Relaxed structures: W2Rh3Co3

One point defect at a time was put into W2Rh3Co3: Co vacancy; Rh vacancy; H interstitial. The perfect cell has 24 atoms. Its lattice was held, and the atoms relaxed.

W2Rh3Co3 (P-6m2), spin-polarized, relaxed in PBEsol:
{"group": "P-6m2", "cell": {"a": 5.296, "c": 4.171}, "sites": [["Co", "3j", 0.0046, 0.5023, 0], ["Rh", "3k", 0.3405, 0.1703, 0.5], ["W", "1a", 0, 0, 0], ["W", "1d", "1/3", "2/3", 0.5]]}

A neutral Co vacancy in W2Rh3Co3 (P-6m2), 24-atom cell, spin-polarized, relaxed in PBEsol:
23
Lattice="5.2956 0 4.171 -2.6478 4.5861 4.171 -2.6478 -4.5861 4.171" pbc="T T T"
Rh -0.016 -1.557 2.11
W -2.639 -4.577 4.175
W -0.003 -0.012 4.167
Co 2.649 -0.029 4.192
Co -1.298 2.307 4.15
Co 1.292 2.278 4.161
Rh -1.307 -3.794 6.231
Rh -0.028 -1.558 6.234
W -2.627 -1.539 6.216
Rh 1.286 -3.795 6.253
W 2.667 -1.541 6.297
Rh -3.961 0.803 6.278
Rh -1.366 0.784 6.26
Rh 1.347 0.781 6.26
Rh 3.943 0.781 6.256
Rh 2.645 3.029 6.253
W 0.002 3.056 6.256
Co 1.302 -2.302 8.346
Co -2.623 -0.07 8.33
W 0.01 -0.006 8.342
Co 2.644 0.023 8.337
Co -1.251 2.306 8.354
Co 1.321 2.328 8.352

A neutral Rh vacancy in W2Rh3Co3 (P-6m2), 24-atom cell, spin-polarized, relaxed in PBEsol:
23
Lattice="5.2956 0 4.171 -2.6478 4.5861 4.171 -2.6478 -4.5861 4.171" pbc="T T T"
Co -1.324 -2.301 4.186
Co -2.649 -0.034 4.175
W 0.011 -0.007 4.171
Co 2.675 -0.019 4.176
Co -1.295 2.311 4.167
Rh -1.249 -3.815 6.238
Rh -3.962 0.791 6.246
Rh -1.343 0.794 6.248
Rh -2.656 3.038 6.227
Rh 0.031 -1.597 6.275
W 2.6 -1.597 6.254
W -2.649 -1.528 6.256
Rh 1.337 0.781 6.286
Rh 3.936 0.766 6.265
Rh 2.629 3.036 6.267
W 0.035 3.133 6.259
W 2.578 -4.536 8.291
Co -1.317 -2.289 8.327
Co 1.353 -2.323 8.346
Co -2.607 -0.01 8.338
Co -1.294 2.279 8.337
Co 1.293 2.311 8.342
W -0.078 0.035 8.393

A neutral H interstitial in W2Rh3Co3 (P-6m2), 24-atom cell, spin-polarized, relaxed in PBEsol:
{"group": "R3", "cell": {"a": 9.172, "c": 12.513}, "sites": [["Co", "9b", 0, 0.8316, 0.3283], ["Co", "9b", 0.0001, 0.8257, 0.9954], ["Co", "9b", 0.1644, 0.6667, 0.3285], ["H", "3a", 0, 0, 0.9513], ["Rh", "9b", 0.0001, 0.163, 0.4953], ["Rh", "9b", 0.1634, 0.0001, 0.1619], ["Rh", "9b", 0.1643, 0, 0.8276], ["W", "9b", 0.0003, 0.3357, 0.9952], ["W", "9b", 0.0011, 0.6675, 0.1618]]}
